Relaxed structures: WMoTe4

The amount of Sc in WMoTe4 was varied, by putting it in place of one Mo atom in cells of 36 and 24 atoms. In each cell the atoms and the lattice relaxed.

Sc substituting for Mo in WMoTe4 (P-3m1), 16.7% Sc, spin-polarized, relaxed in rev-vdW-DF2 (VASP):
{"group": "P31m", "cell": {"a": 6.17, "c": 28.074}, "sites": [["Mo", "2b", "1/3", "2/3", 0.8759], ["Mo", "3c", 0, 0.3331, 0.125], ["Sc", "1a", 0, 0, 0.8757], ["Te", "1a", 0, 0, 0.0606], ["Te", "1a", 0, 0, 0.1894], ["Te", "1a", 0, 0, 0.5598], ["Te", "1a", 0, 0, 0.6891], ["Te", "2b", "1/3", "2/3", 0.0608], ["Te", "2b", "1/3", "2/3", 0.1893], ["Te", "2b", "1/3", "2/3", 0.5599], ["Te", "2b", "1/3", "2/3", 0.6889], ["Te", "3c", 0, 0.3333, 0.4393], ["Te", "3c", 0, 0.3333, 0.3102], ["Te", "3c", 0, 0.3468, 0.9422], ["Te", "3c", 0, 0.3474, 0.8093], ["W", "1a", 0, 0, 0.3748], ["W", "2b", "1/3", "2/3", 0.3748], ["W", "3c", 0, 0.3331, 0.6244]]}
